Relaxed structures: Na3Ba3PBi2

One point defect at a time was put into Na3Ba3PBi2: Na-on-Ba antisite; Bi vacancy; F interstitial. The perfect cell has 27 atoms. Its lattice was held, and the atoms relaxed.

Na3Ba3PBi2 (P31m), relaxed in r2SCAN+rVV10:
{"group": "P31m", "cell": {"a": 8.405, "c": 4.997}, "sites": [["Ba", "3c", 0, 0.3919, 0.5001], ["Bi", "2b", "1/3", "2/3", 0.0002], ["Na", "3c", 0, 0.7689, 0], ["P", "1a", 0, 0, 0.4993]]}

A neutral Na-on-Ba antisite in Na3Ba3PBi2 (P31m), 27-atom cell, relaxed in r2SCAN:
27
Lattice="-8.4601 0 -5.0216 4.23 7.3266 -5.0216 4.23 -7.3266 -5.0216" pbc="T T T"
P -0.014 0 -12.543
Bi -0.043 -4.895 -10.049
Bi -4.212 -2.427 -10.025
Na 1.95 0 -10.029
Bi -4.212 2.427 -10.025
Bi -0.043 4.895 -10.049
Na -1.026 -1.635 -9.903
Na -1.026 1.635 -9.903
Ba -2.614 -4.454 -7.502
Ba 1.694 -2.88 -7.543
Na -3.284 0 -7.542
P 0.13 0 -7.53
Ba 5.161 0 -7.511
Ba 1.694 2.88 -7.543
Ba -2.614 4.454 -7.502
Na -1.022 -1.634 -5.167
Na -1.022 1.634 -5.167
Na -6.473 0 -5.053
Na 3.263 -5.652 -5.011
Bi 0.01 -4.874 -5.034
Na 1.975 0 -5.015
Bi 0.01 4.874 -5.034
Na 3.263 5.652 -5.011
Ba 1.667 -2.819 -2.528
Ba -3.299 0 -2.538
P -0.038 0 -2.514
Ba 1.667 2.819 -2.528

A neutral Na-on-Ba antisite in Na3Ba3PBi2 (P31m), 27-atom cell, relaxed in PBEsol:
27
Lattice="-8.3492 0 -4.9681 4.1746 7.2306 -4.9681 4.1746 -7.2306 -4.9681" pbc="T T T"
P -0.018 0 -12.403
Bi -0.049 -4.822 -9.941
Bi -4.157 -2.402 -9.918
Na 1.932 0 -9.925
Bi -4.157 2.402 -9.918
Bi -0.049 4.822 -9.941
Na -1.008 -1.615 -9.793
Na -1.008 1.615 -9.793
Ba 1.679 -2.846 -7.464
Na -3.269 0 -7.454
Ba 1.679 2.846 -7.464
Ba -2.581 -4.401 -7.421
P 0.164 0 -7.446
Ba 5.088 0 -7.43
Ba -2.581 4.401 -7.421
Na -1.006 -1.619 -5.118
Na -1.006 1.619 -5.118
Na 3.217 -5.577 -4.957
Bi 0.011 -4.811 -4.985
Na -6.398 0 -4.996
Na 1.949 0 -4.959
Bi 0.011 4.811 -4.985
Na 3.217 5.577 -4.957
Ba 1.641 -2.786 -2.503
Ba -3.253 0 -2.516
P -0.038 0 -2.491
Ba 1.641 2.786 -2.503

A neutral Na-on-Ba antisite in Na3Ba3PBi2 (P31m), 27-atom cell, relaxed in r2SCAN+rVV10:
27
Lattice="-8.4047 0 -4.9972 4.2024 7.2787 -4.9972 4.2024 -7.2787 -4.9972" pbc="T T T"
P -0.012 0 -12.481
Bi -0.042 -4.865 -10.004
Bi -4.184 -2.409 -9.974
Na 1.935 0 -9.983
Bi -4.184 2.409 -9.974
Bi -0.042 4.865 -10.004
Na -1.016 -1.624 -9.863
Na -1.016 1.624 -9.863
Ba -2.589 -4.416 -7.467
Ba 1.685 -2.869 -7.506
Na -3.257 0 -7.505
P 0.123 0 -7.493
Ba 5.117 0 -7.476
Ba 1.685 2.869 -7.506
Ba -2.589 4.416 -7.467
Na -1.015 -1.623 -5.136
Na -1.015 1.623 -5.136
Na 3.241 -5.615 -4.985
Bi 0.009 -4.843 -5.009
Na -6.436 0 -5.031
Na 1.959 0 -4.985
Bi 0.009 4.843 -5.009
Na 3.241 5.615 -4.985
Ba 1.658 -2.808 -2.515
Ba -3.289 0 -2.524
P -0.042 0 -2.502
Ba 1.658 2.808 -2.515

A neutral Bi vacancy in Na3Ba3PBi2 (P31m), 27-atom cell, spin-polarized, relaxed in r2SCAN:
{"group": "R3", "cell": {"a": 14.653, "c": 15.065}, "sites": [["Ba", "9b", 0.2021, 0.4606, 0.5001], ["Ba", "9b", 0.2026, 0.0727, 0.1668], ["Ba", "9b", 0.2026, 0.4613, 0.1663], ["Bi", "3a", 0, 0, 0.3361], ["Bi", "3a", 0, 0, 0.997], ["Bi", "9b", 0.0004, 0.3321, 0.6668], ["Na", "9b", 0.0746, 0.5902, 0.3342], ["Na", "9b", 0.0762, 0.5899, 0.0001], ["Na", "9b", 0.0774, 0.5891, 0.6655], ["P", "9b", 0.0006, 0.6668, 0.8336]]}

A neutral Bi vacancy in Na3Ba3PBi2 (P31m), 27-atom cell, spin-polarized, relaxed in PBEsol:
{"group": "R3", "cell": {"a": 14.461, "c": 14.904}, "sites": [["Ba", "9b", 0.2015, 0.459, 0.5022], ["Ba", "9b", 0.2026, 0.4611, 0.165], ["Ba", "9b", 0.203, 0.0731, 0.1664], ["Bi", "3a", 0, 0, 0.3352], ["Bi", "3a", 0, 0, 0.9975], ["Bi", "9b", 0.0021, 0.3351, 0.3335], ["Na", "9b", 0.0751, 0.822, 0.6683], ["Na", "9b", 0.0764, 0.8196, 0.3328], ["Na", "9b", 0.0766, 0.8205, 0.9989], ["P", "9b", 0.0004, 0.6668, 0.1665]]}

A neutral Bi vacancy in Na3Ba3PBi2 (P31m), 27-atom cell, spin-polarized, relaxed in r2SCAN+rVV10:
{"group": "R3", "cell": {"a": 14.557, "c": 14.992}, "sites": [["Ba", "9b", 0.202, 0.4615, 0.8332], ["Ba", "9b", 0.2023, 0.0721, 0.5002], ["Ba", "9b", 0.2025, 0.462, 0.4999], ["Bi", "3a", 0, 0, 0.3306], ["Bi", "3a", 0, 0, 0.6692], ["Bi", "9b", 0.0004, 0.3324, 0.0001], ["Na", "9b", 0.0748, 0.5902, 0.6673], ["Na", "9b", 0.0763, 0.59, 0.3335], ["Na", "9b", 0.0772, 0.5894, 0.999], ["P", "9b", 0.0003, 0.6667, 0.1669]]}

A neutral F interstitial in Na3Ba3PBi2 (P31m), 27-atom cell, relaxed in r2SCAN:
28
Lattice="-8.4601 0 -5.0216 4.23 7.3266 -5.0216 4.23 -7.3266 -5.0216" pbc="T T T"
P -0.068 -0.088 -12.491
Bi 4.186 -2.38 -9.99
Na 1.916 0.082 -9.976
Na -0.914 1.715 -9.976
Bi 4.254 2.411 -10.038
Bi -4.18 2.45 -9.99
Bi -0.065 4.904 -10.038
Na -1.086 -1.851 -9.941
Ba -2.61 -4.49 -7.551
Ba 1.382 -2.744 -7.581
F -1.362 -2.329 -7.631
Ba -3.094 -0.16 -7.581
Ba 5.114 0.004 -7.474
P 0.213 0.399 -7.472
Ba 1.758 3.076 -7.504
Ba -2.58 4.446 -7.474
Na -1.032 -1.757 -5.297
Bi 4.1 -2.488 -5.089
Bi -4.231 2.322 -5.089
Na 3.209 -5.649 -5.048
Na -6.523 -0.03 -5.048
Na 1.944 0.069 -5.044
Na -0.938 1.733 -5.044
Na 3.252 5.662 -4.915
Ba 1.616 -2.832 -2.526
Ba -3.287 -0.001 -2.526
P -0.023 -0.01 -2.486
Ba 1.624 2.844 -2.51

A neutral F interstitial in Na3Ba3PBi2 (P31m), 27-atom cell, relaxed in PBEsol:
28
Lattice="-8.3492 0 -4.9681 4.1746 7.2306 -4.9681 4.1746 -7.2306 -4.9681" pbc="T T T"
P -0.071 -0.094 -12.359
Bi 4.126 -2.347 -9.881
Na -1.065 -1.814 -9.907
Na 1.891 0.08 -9.875
Na -0.902 1.693 -9.875
Bi -4.121 2.414 -9.881
Bi 4.194 2.387 -9.93
Bi -0.056 4.84 -9.93
F -1.343 -2.296 -7.567
Ba -2.573 -4.427 -7.472
Ba 1.344 -2.7 -7.502
Ba -3.036 -0.171 -7.502
Ba 5.039 0.006 -7.398
P 0.212 0.397 -7.386
Ba 1.738 3.04 -7.418
Ba -2.54 4.381 -7.398
Na -0.995 -1.694 -5.146
Na 3.168 -5.584 -4.989
Bi 4.045 -2.46 -5.043
Na -6.446 -0.034 -4.989
Na 1.93 0.066 -4.983
Na -0.934 1.719 -4.983
Bi -4.179 2.288 -5.043
Na 3.201 5.574 -4.866
Ba 1.602 -2.802 -2.495
Ba -3.253 0.001 -2.495
P -0.03 -0.023 -2.472
Ba 1.599 2.799 -2.488

A neutral F interstitial in Na3Ba3PBi2 (P31m), 27-atom cell, relaxed in r2SCAN+rVV10:
28
Lattice="-8.4047 0 -4.9972 4.2024 7.2787 -4.9972 4.2024 -7.2787 -4.9972" pbc="T T T"
P -0.07 -0.091 -12.43
Bi 4.224 2.396 -9.993
Bi -0.063 4.871 -9.993
Bi 4.157 -2.366 -9.94
Na -1.072 -1.827 -9.891
Na 1.903 0.081 -9.93
Na -0.907 1.703 -9.93
Bi -4.153 2.433 -9.94
F -1.35 -2.309 -7.592
Ba -2.595 -4.465 -7.515
Ba 1.377 -2.73 -7.545
Ba -3.079 -0.157 -7.545
Ba 1.756 3.072 -7.469
Ba 5.068 0.004 -7.438
P 0.215 0.402 -7.438
Ba -2.557 4.406 -7.438
Na -1.019 -1.734 -5.269
Bi 4.074 -2.473 -5.063
Bi -4.205 2.306 -5.063
Na 3.187 -5.618 -5.024
Na -6.485 -0.034 -5.024
Na 1.931 0.069 -5.013
Na -0.932 1.722 -5.013
Na 3.229 5.622 -4.892
Ba 1.609 -2.824 -2.514
Ba -3.276 -0.003 -2.514
P -0.026 -0.015 -2.48
Ba 1.618 2.833 -2.497
